CaCu2 (I4/mmm)

CaCu2 was built from ScCu2 (I4/mmm) by replacing Sc by Ca.

Structure relaxed by PBEsol in our DFT code. Relaxed separately: the machine-learned potential PET-MAD-S 1.6, r2SCAN (our DFT code) and PBE (VASP).

Computing times, on virtual CPUs of a shared Intel Xeon (Granite Rapids) server
Method | k-points | One run
PBEsol (our DFT code) | 11×11×11 | 8.4 s on 1 CPU
PBE (VASP) | 11×11×11 | not given
r2SCAN (our DFT code) | 11×11×11 | 47 s on 1 CPU
PET-MAD-S 1.6 | n/a | under 1 s on 1 CPU
One run is the wall time to compute the 3-atom cell from scratch, at fixed geometry with those k-points, plus any analysis of its bands, orbitals and charges, which differs between methods.

A machine-learned potential finds that this structure, once disturbed, distorts and gains at least 106 meV per atom. The density of states is a broadened average over interpolated bands, and can be 20% or more from the value at the Fermi level itself. The Fermi velocity is from interpolated bands, which at times puts it 10 to 20% too low.

Property | PBEsol | PET-MAD-S 1.6 | r2SCAN | PBE
Formation energy (eV/atom) | 0.036 | 0.033 | 0.039 | −0.014
Volume per atom (Å³) | 17.50 | 17.93 | 17.99 | 18.58
Bulk modulus (GPa) | 63 | 57 | n/a | n/a
Density of states at E_F (states/eV per atom) | 0.43 | n/a | 0.41 | 0.42
Shear modulus (GPa) | 27 | 26 | n/a | n/a
Highest phonon at Γ (cm⁻¹) | 218 | 215 | n/a | n/a
Mean Fermi velocity (10⁵ m/s) | 5.6 | n/a | 5.8 | 5.9

It has no band gap in PBEsol, and the states at the Fermi level are mainly Cu d, Cu p and Ca d.

At 0 K, PBEsol finds no imaginary vibration at the zone centre, though PET-MAD-S 1.6 finds it unstable, with imaginary vibration in a supercell of 24 atoms (down to 62i cm⁻¹). In PBEsol it is unstable against its elements.

data_CaCu2
_symmetry_space_group_name_H-M 'I4/mmm'
_symmetry_Int_Tables_number 139
_cell_length_a 3.294
_cell_length_b 3.294
_cell_length_c 9.68
_cell_angle_alpha 90
_cell_angle_beta 90
_cell_angle_gamma 90
loop_
_atom_site_label
_atom_site_fract_x
_atom_site_fract_y
_atom_site_fract_z
Ca1 0 0 0
Cu1 0 0 0.2947